TiMnCo4Si2 (P4/nmm)

TiMnCo4Si2 was derived from MnCo2Sn (Fm-3m) by making a 2 + 2 superlattice of Mn and Ti (001) planes, then replacing Sn by Si.

How was it computed?
PBEsol: plane-wave DFT (our DFT code), gave the structure
SevenNet-0: machine-learned potential, relaxed for itself
r2SCAN: meta-GGA DFT (VASP), at the PBEsol geometry

Computing times, on virtual CPUs of a shared AMD EPYC server
Method | k-points | One run
PBEsol (our DFT code) | 7×7×3 | 78 s on 1 CPU
r2SCAN (VASP) | 7×7×3 | not given
SevenNet-0 | n/a | under 1 s on 1 CPU
PBEsol+DMFT (w2dynamics) | 10×10×4 | not given
One run is the wall time to compute the 16-atom cell from scratch, at fixed geometry with those k-points, plus any analysis of its bands, orbitals and charges, which differs between methods. DMFT's k-points and times are for primitive cells, which can have fewer atoms, and one run covers its bands and all the iterations of its loop.

The formation energy's elemental references include antiferromagnetic fcc Mn. The density of states is a broadened average over interpolated bands, and can be 20% or more from the value at the Fermi level itself. The spins were started parallel, and another order may lie lower.

Where are the atoms?
The crystal is tetragonal (P4/nmm). Its primitive cell in POSCAR format:
TiMnCo4Si2
1.0
0 -3.984 0
-3.984 0 0
0 0 -11.2081
Ti Mn Co Si
2 2 8 4
Direct
0 0 0.0025
0.5 0.5 0.7475
0 0 0.4989
0.5 0.5 0.2511
0 0.5 0.875
0 0.5 0.375
0.5 0 0.1273
0.5 0 0.6227
0.5 0 0.875
0.5 0 0.375
0 0.5 0.1273
0 0.5 0.6227
0.5 0.5 0.0035
0.5 0.5 0.4947
0 0 0.2553
0 0 0.7465

What does the calculation predict?
Property | Method and value
Formation energy (eV/atom) | PBEsol gives −0.596, SevenNet-0 gives −0.582
Spin moment per atom (μB) | PBEsol gives 0.87, r2SCAN gives 0.88
Volume per atom (Å³) | PBEsol gives 11.12, SevenNet-0 gives 11.37
Density of states within 0.4 eV of E_F (states/eV per atom) | PBEsol gives 0.50, r2SCAN gives 0.26

It has no band gap in PBEsol. The hybrid HSE06 in our DFT code has no result, as its electronic state failed the program's own checks. Dynamical mean-field theory (PBEsol+DMFT in w2dynamics; U = 7.3 eV and J = 0.88 eV on Co d; U = 6 eV and J = 0.76 eV on Mn d) describes the paramagnet at 600 K. Such results depend on U and J. The paramagnet is a metal whose carriers scatter off the localised d electrons of Mn, so no mass enhancement is given. It has unscreened d moments of up to 3.3 μB.

What is known of its stability?
At 0 K, PBEsol finds no imaginary vibration at the zone centre, though SevenNet-0 finds a vibration that is very soft or unstable.